Relaxed structures: GaAlN2

The amount of Sn in GaAlN2 was varied, by putting it in place of one Al atom (site 2 of 3) in cells of 36 and 24 atoms. In each cell the atoms and the lattice relaxed.

Sn substituting for Al (site 2 of 3) in GaAlN2 (Cm), 11.1% Sn, relaxed in PBEsol:
36
Lattice="1.9794 0 -7.2737 -5.8522 4.7609 -0.0011 5.8522 4.7609 0.0011" pbc="T T T"
Ga 5.115 3.159 -6.885
Ga -0.707 4.761 -6.879
Ga 5.115 6.363 -6.885
Ga 2.443 1.606 -6.497
Ga 2.398 4.761 -6.455
Ga 2.443 7.916 -6.497
N 3.423 3.182 -5.913
N -2.44 4.761 -5.923
N 3.423 6.339 -5.913
N 0.714 1.721 -5.603
N 0.714 7.801 -5.603
N 0.671 4.761 -5.49
Al 0.552 3.198 -4.438
Sn 6.395 4.761 -4.412
Al 0.552 6.324 -4.438
Al 3.664 3.147 -4.024
Al -2.051 4.761 -4.048
Al 3.664 6.375 -4.024
N -1.142 3.155 -3.541
N -1.142 6.367 -3.541
N 4.481 4.761 -3.424
N 1.96 3.157 -3.173
N 1.96 6.365 -3.173
N -3.682 4.761 -3.08
Ga 1.865 1.595 -2.013
Ga 1.861 4.761 -2.042
Ga 1.865 7.927 -2.013
Al -0.846 3.172 -1.643
Al 4.962 4.761 -1.586
Al -0.846 6.35 -1.643
N 0.097 1.577 -1.147
N 0.095 4.761 -1.129
N 0.097 7.945 -1.147
N -2.533 3.172 -0.731
N 3.288 4.761 -0.698
N -2.533 6.35 -0.731

Sn substituting for Al (site 2 of 3) in GaAlN2 (Cm), 16.7% Sn, relaxed in PBEsol:
24
Lattice="-5.8796 -1.5981 0.0122 -0.0025 -6.3832 0.0025 -2.0054 -3.1953 7.3154" pbc="T T T"
Ga -2.737 -4.801 0.407
Ga -2.707 -1.582 0.377
Ga -5.415 -6.415 0.789
Ga -5.404 -3.166 0.802
N -4.391 -7.981 1.372
N -4.459 -4.792 1.388
N -1.274 -4.927 1.681
N -1.258 -1.451 1.67
Sn -1.465 -3.186 2.846
Al -1.446 -6.385 2.856
Al -4.186 -7.958 3.273
Al -4.137 -4.817 3.284
N -3.152 -6.398 3.763
N -3.352 -3.185 3.881
N -5.904 -7.964 4.124
N -5.766 -4.815 4.248
Ga -6.003 -9.556 5.279
Ga -6.019 -6.414 5.317
Al -2.856 -6.393 5.671
Al -2.892 -3.191 5.731
N -1.9 -7.984 6.158
N -1.911 -4.792 6.173
N -4.591 -9.562 6.6
N -4.544 -6.403 6.603
